Relaxed structures: AgInO2

Superlattices of AgInO2 and AgGaO2 were built with (11-20) interfaces. Each has n planes of In and then n of Ga, and n was varied. Each stands free: its atoms and lattice relaxed, so the two kinds of layer share one in-plane lattice. The two pure crystals are given unstrained, in the same structure.

Ag2InGaO4 (P2/m), 1 + 1 superlattice, relaxed in HSE06 (VASP):
{"group": "P2/m", "cell": {"a": 5.468, "b": 3.148, "c": 6.51, "beta": 106.71}, "sites": [["Ag", "1a", 0, 0, 0], ["Ag", "1e", 0.5, 0.5, 0], ["Ga", "1g", 0.5, 0, 0.5], ["In", "1f", 0, 0.5, 0.5], ["O", "2m", 0.133, 0, 0.3339], ["O", "2n", 0.4072, 0.5, 0.665]]}

Ag2InGaO4 (P2/m), 1 + 1 superlattice, relaxed in PBEsol (VASP):
{"group": "P2/m", "cell": {"a": 5.45, "b": 3.13, "c": 6.483, "beta": 106.65}, "sites": [["Ag", "1a", 0, 0, 0], ["Ag", "1e", 0.5, 0.5, 0], ["Ga", "1g", 0.5, 0, 0.5], ["In", "1f", 0, 0.5, 0.5], ["O", "2m", 0.1334, 0, 0.3315], ["O", "2n", 0.4084, 0.5, 0.6666]]}

Ag2InGaO4 (P2/m), 1 + 1 superlattice, relaxed in r2SCAN (VASP):
{"group": "P2/m", "cell": {"a": 5.457, "b": 3.134, "c": 6.524, "beta": 106.53}, "sites": [["Ag", "1a", 0, 0, 0], ["Ag", "1e", 0.5, 0.5, 0], ["Ga", "1g", 0.5, 0, 0.5], ["In", "1f", 0, 0.5, 0.5], ["O", "2m", 0.1338, 0, 0.3328], ["O", "2n", 0.4079, 0.5, 0.6654]]}

Ag2InGaO4 (P2/c), 2 + 2 superlattice, relaxed in PBEsol (VASP):
{"group": "P2/c", "cell": {"a": 6.478, "b": 6.3, "c": 5.401, "beta": 106.22}, "sites": [["Ag", "2e", 0, 0.1384, 0.75], ["Ag", "2e", 0, 0.3851, 0.25], ["Ga", "2f", 0.5, 0.3808, 0.75], ["In", "2f", 0.5, 0.1306, 0.25], ["O", "4g", 0.3305, 0.1421, 0.8436], ["O", "4g", 0.3343, 0.3913, 0.3741]]}

Ag2InGaO4 (P2/c), 2 + 2 superlattice, relaxed in r2SCAN (VASP):
{"group": "P2/c", "cell": {"a": 6.519, "b": 6.307, "c": 5.409, "beta": 106.09}, "sites": [["Ag", "2e", 0, 0.1372, 0.75], ["Ag", "2e", 0, 0.3841, 0.25], ["Ga", "2f", 0.5, 0.3809, 0.75], ["In", "2f", 0.5, 0.1307, 0.25], ["O", "4g", 0.3316, 0.1421, 0.8443], ["O", "4g", 0.3357, 0.3913, 0.3748]]}
